Relaxed structures: Co2ZrSi2

In Co2ZrSi2, one Co atom in 10 was replaced by Be, Sc or Hf. All runs used one cell of 25 atoms, in which the atoms and the lattice relaxed.

Co2ZrSi2 (I4/mmm), relaxed in HSEsol:
{"group": "I4/mmm", "cell": {"a": 3.683, "c": 9.475}, "sites": [["Co", "4d", 0, 0.5, 0.25], ["Si", "4e", 0, 0, 0.3757], ["Zr", "2a", 0, 0, 0]]}

Be substituting for Co in Co2ZrSi2 (I4/mmm), 1 in 10, relaxed in r2SCAN:
{"group": "I-4", "cell": {"a": 8.316, "c": 9.592}, "sites": [["Be", "2c", 0, 0.5, 0.25], ["Co", "2d", 0, 0.5, 0.75], ["Co", "8g", 0.0985, 0.7977, 0.2516], ["Co", "8g", 0.1018, 0.7996, 0.7486], ["Si", "4e", 0, 0, 0.3764], ["Si", "8g", 0.0993, 0.2979, 0.8757], ["Si", "8g", 0.1003, 0.2984, 0.1207], ["Zr", "2a", 0, 0, 0], ["Zr", "8g", 0.0994, 0.3014, 0.5005]]}

Be substituting for Co in Co2ZrSi2 (I4/mmm), 1 in 10, relaxed in PBEsol:
{"group": "I-4", "cell": {"a": 8.281, "c": 9.572}, "sites": [["Be", "2c", 0, 0.5, 0.25], ["Co", "2d", 0, 0.5, 0.75], ["Co", "8g", 0.0983, 0.7974, 0.2516], ["Co", "8g", 0.1019, 0.7997, 0.7487], ["Si", "4e", 0, 0, 0.3769], ["Si", "8g", 0.0993, 0.2978, 0.8761], ["Si", "8g", 0.1002, 0.2986, 0.1202], ["Zr", "2a", 0, 0, 0], ["Zr", "8g", 0.0996, 0.301, 0.5007]]}

Be substituting for Co in Co2ZrSi2 (I4/mmm), 1 in 10, relaxed in r2SCAN+rVV10:
{"group": "I-4", "cell": {"a": 8.297, "c": 9.58}, "sites": [["Be", "2c", 0, 0.5, 0.25], ["Co", "2d", 0, 0.5, 0.75], ["Co", "8g", 0.0984, 0.7975, 0.2517], ["Co", "8g", 0.1019, 0.7997, 0.7487], ["Si", "4e", 0, 0, 0.3765], ["Si", "8g", 0.0994, 0.2978, 0.8757], ["Si", "8g", 0.1002, 0.2985, 0.1204], ["Zr", "2a", 0, 0, 0], ["Zr", "8g", 0.0994, 0.3013, 0.5009]]}

Be substituting for Co in Co2ZrSi2 (I4/mmm), 1 in 10, relaxed in HSE06:
{"group": "I-4", "cell": {"a": 8.286, "c": 9.538}, "sites": [["Be", "2c", 0, 0.5, 0.25], ["Co", "2d", 0, 0.5, 0.75], ["Co", "8g", 0.0991, 0.798, 0.2517], ["Co", "8g", 0.1019, 0.7996, 0.7485], ["Si", "4e", 0, 0, 0.3751], ["Si", "8g", 0.0991, 0.298, 0.8747], ["Si", "8g", 0.1001, 0.2978, 0.1215], ["Zr", "2a", 0, 0, 0], ["Zr", "8g", 0.0993, 0.3014, 0.5008]]}

Be substituting for Co in Co2ZrSi2 (I4/mmm), 1 in 10, relaxed in HSEsol:
{"group": "I-4", "cell": {"a": 8.233, "c": 9.472}, "sites": [["Be", "2c", 0, 0.5, 0.25], ["Co", "2d", 0, 0.5, 0.75], ["Co", "8g", 0.0992, 0.7983, 0.2517], ["Co", "8g", 0.1018, 0.7994, 0.7483], ["Si", "4e", 0, 0, 0.3749], ["Si", "8g", 0.099, 0.2981, 0.8747], ["Si", "8g", 0.1003, 0.2975, 0.1221], ["Zr", "2a", 0, 0, 0], ["Zr", "8g", 0.0994, 0.3014, 0.5002]]}

Sc substituting for Co in Co2ZrSi2 (I4/mmm), 1 in 10, relaxed in r2SCAN:
{"group": "I-4", "cell": {"a": 8.402, "c": 9.809}, "sites": [["Co", "2d", 0, 0.5, 0.75], ["Co", "8g", 0.0973, 0.7977, 0.2556], ["Co", "8g", 0.1031, 0.8007, 0.7457], ["Sc", "2c", 0, 0.5, 0.25], ["Si", "4e", 0, 0, 0.3775], ["Si", "8g", 0.0997, 0.2937, 0.869], ["Si", "8g", 0.1068, 0.2822, 0.1083], ["Zr", "2a", 0, 0, 0], ["Zr", "8g", 0.0965, 0.3018, 0.5093]]}

Sc substituting for Co in Co2ZrSi2 (I4/mmm), 1 in 10, relaxed in PBEsol:
{"group": "I-4", "cell": {"a": 8.36, "c": 9.783}, "sites": [["Co", "2d", 0, 0.5, 0.75], ["Co", "8g", 0.0969, 0.797, 0.2556], ["Co", "8g", 0.1033, 0.8008, 0.7454], ["Sc", "2c", 0, 0.5, 0.25], ["Si", "4e", 0, 0, 0.3781], ["Si", "8g", 0.0993, 0.2936, 0.8693], ["Si", "8g", 0.1066, 0.2824, 0.108], ["Zr", "2a", 0, 0, 0], ["Zr", "8g", 0.0969, 0.3014, 0.509]]}

Sc substituting for Co in Co2ZrSi2 (I4/mmm), 1 in 10, relaxed in r2SCAN+rVV10:
{"group": "I-4", "cell": {"a": 8.382, "c": 9.789}, "sites": [["Co", "2d", 0, 0.5, 0.75], ["Co", "8g", 0.0973, 0.7976, 0.2556], ["Co", "8g", 0.1031, 0.8007, 0.7456], ["Sc", "2c", 0, 0.5, 0.25], ["Si", "4e", 0, 0, 0.3776], ["Si", "8g", 0.0996, 0.2938, 0.8691], ["Si", "8g", 0.1068, 0.2822, 0.1083], ["Zr", "2a", 0, 0, 0], ["Zr", "8g", 0.0965, 0.3018, 0.509]]}

Sc substituting for Co in Co2ZrSi2 (I4/mmm), 1 in 10, relaxed in HSE06:
{"group": "I-4", "cell": {"a": 8.372, "c": 9.752}, "sites": [["Co", "2d", 0, 0.5, 0.75], ["Co", "8g", 0.0977, 0.798, 0.2558], ["Co", "8g", 0.1035, 0.8003, 0.7451], ["Sc", "2c", 0, 0.5, 0.25], ["Si", "4e", 0, 0, 0.3758], ["Si", "8g", 0.0993, 0.2932, 0.8677], ["Si", "8g", 0.107, 0.2817, 0.1089], ["Zr", "2a", 0, 0, 0], ["Zr", "8g", 0.0966, 0.3025, 0.5093]]}

Sc substituting for Co in Co2ZrSi2 (I4/mmm), 1 in 10, relaxed in HSEsol:
{"group": "I-4", "cell": {"a": 8.317, "c": 9.683}, "sites": [["Co", "2d", 0, 0.5, 0.75], ["Co", "8g", 0.0975, 0.7978, 0.2557], ["Co", "8g", 0.1036, 0.8002, 0.7448], ["Sc", "2c", 0, 0.5, 0.25], ["Si", "4e", 0, 0, 0.3755], ["Si", "8g", 0.099, 0.2931, 0.8676], ["Si", "8g", 0.1071, 0.2814, 0.1093], ["Zr", "2a", 0, 0, 0], ["Zr", "8g", 0.0967, 0.3023, 0.509]]}

Hf substituting for Co in Co2ZrSi2 (I4/mmm), 1 in 10, relaxed in r2SCAN:
{"group": "I-4", "cell": {"a": 8.395, "c": 9.867}, "sites": [["Co", "2d", 0, 0.5, 0.75], ["Co", "8g", 0.0968, 0.7964, 0.2555], ["Co", "8g", 0.1033, 0.8013, 0.746], ["Hf", "2c", 0, 0.5, 0.25], ["Si", "4e", 0, 0, 0.378], ["Si", "8g", 0.0998, 0.2936, 0.8679], ["Si", "8g", 0.1079, 0.2805, 0.1057], ["Zr", "2a", 0, 0, 0], ["Zr", "8g", 0.0951, 0.3021, 0.5104]]}

Hf substituting for Co in Co2ZrSi2 (I4/mmm), 1 in 10, relaxed in PBEsol:
{"group": "I-4", "cell": {"a": 8.356, "c": 9.84}, "sites": [["Co", "2d", 0, 0.5, 0.75], ["Co", "8g", 0.0964, 0.7959, 0.2555], ["Co", "8g", 0.1035, 0.8014, 0.7456], ["Hf", "2c", 0, 0.5, 0.25], ["Si", "4e", 0, 0, 0.3785], ["Si", "8g", 0.0994, 0.2935, 0.8683], ["Si", "8g", 0.1079, 0.2804, 0.1055], ["Zr", "2a", 0, 0, 0], ["Zr", "8g", 0.0954, 0.3019, 0.51]]}

Hf substituting for Co in Co2ZrSi2 (I4/mmm), 1 in 10, relaxed in r2SCAN+rVV10:
{"group": "I-4", "cell": {"a": 8.375, "c": 9.848}, "sites": [["Co", "2d", 0, 0.5, 0.75], ["Co", "8g", 0.0967, 0.7964, 0.2554], ["Co", "8g", 0.1033, 0.8014, 0.7459], ["Hf", "2c", 0, 0.5, 0.25], ["Si", "4e", 0, 0, 0.3781], ["Si", "8g", 0.0997, 0.2936, 0.8681], ["Si", "8g", 0.1079, 0.2805, 0.1057], ["Zr", "2a", 0, 0, 0], ["Zr", "8g", 0.0951, 0.3021, 0.5101]]}

Hf substituting for Co in Co2ZrSi2 (I4/mmm), 1 in 10, relaxed in HSE06:
{"group": "I-4", "cell": {"a": 8.366, "c": 9.818}, "sites": [["Co", "2d", 0, 0.5, 0.75], ["Co", "8g", 0.0973, 0.797, 0.2557], ["Co", "8g", 0.1038, 0.8009, 0.7455], ["Hf", "2c", 0, 0.5, 0.25], ["Si", "4e", 0, 0, 0.3766], ["Si", "8g", 0.0993, 0.293, 0.8667], ["Si", "8g", 0.1082, 0.2797, 0.1062], ["Zr", "2a", 0, 0, 0], ["Zr", "8g", 0.095, 0.3026, 0.5108]]}

Hf substituting for Co in Co2ZrSi2 (I4/mmm), 1 in 10, relaxed in HSEsol:
{"group": "I-4", "cell": {"a": 8.311, "c": 9.751}, "sites": [["Co", "2d", 0, 0.5, 0.75], ["Co", "8g", 0.0971, 0.7968, 0.2557], ["Co", "8g", 0.104, 0.8009, 0.7452], ["Hf", "2c", 0, 0.5, 0.25], ["Si", "4e", 0, 0, 0.3763], ["Si", "8g", 0.0991, 0.2929, 0.8665], ["Si", "8g", 0.1083, 0.2795, 0.1064], ["Zr", "2a", 0, 0, 0], ["Zr", "8g", 0.095, 0.3025, 0.5105]]}
